TaNb3VN5 (R3m)

The starting structure is that of NbN (Fm-3m), with 1/5 of the Nb replaced by V and 1/5 of the Nb replaced by Ta in one ordered arrangement.

Method
VASP relaxed the cell in PBE, with PBE PAW potentials (N, V_sv, Nb_sv, Ta_pv), a 520 eV cutoff, Gaussian smearing of 0.1 eV. That geometry also served for r2SCAN (VASP). A copy was also relaxed with the machine-learned potential MACE-MPA-0.

Computing times, on virtual CPUs of a shared server
Method | k-points | One run
PBE (VASP) | 11×11×11 | 4.8 min on 16 CPUs
r2SCAN (VASP) | 11×11×11 | 16 min on 16 CPUs
MACE-MPA-0 | n/a | under 1 s on 1 CPU
One run is the wall time to compute the 10-atom cell from scratch, at fixed geometry with those k-points, plus any analysis of its bands, orbitals and charges, which differs between methods.

A machine-learned potential finds that this structure, once disturbed, distorts and gains at least 51 meV per atom. The density of states is a broadened average over interpolated bands, and can be 20% or more from the value at the Fermi level itself. The spins were started parallel, and another order may lie lower.

Structure
Trigonal, R3m (No. 160, hexagonal axes), with a = 3.093 Å, c = 37.781 Å
N 3a (0, 0, 0.9961), 3a (0, 0, 0.3976), 3a (0, 0, 0.8003), 3a (0, 0, 0.2026), 3a (0, 0, 0.6019)
V 3a (0, 0, 0.3022)
Nb 3a (0, 0, 0.6968), 3a (0, 0, 0.0990), 3a (0, 0, 0.5014)
Ta 3a (0, 0, 0.9022)

Stability
At 0 K, MACE-MPA-0 finds it unstable, with imaginary vibration at the zone centre (down to 29i cm⁻¹).

Properties
Property | Method and value
Formation energy (eV/atom) | PBE gives −0.960, MACE-MPA-0 gives −0.942
Spin moment per atom (μB) | PBE gives 0.06, r2SCAN gives 0.17
Volume per atom (Å³) | PBE gives 10.43, MACE-MPA-0 gives 10.55
Density of states at E_F (states/eV per atom) | PBE gives 0.58, r2SCAN gives 0.55

It has no band gap in PBE, and the states at the Fermi level are mainly V d and Nb d.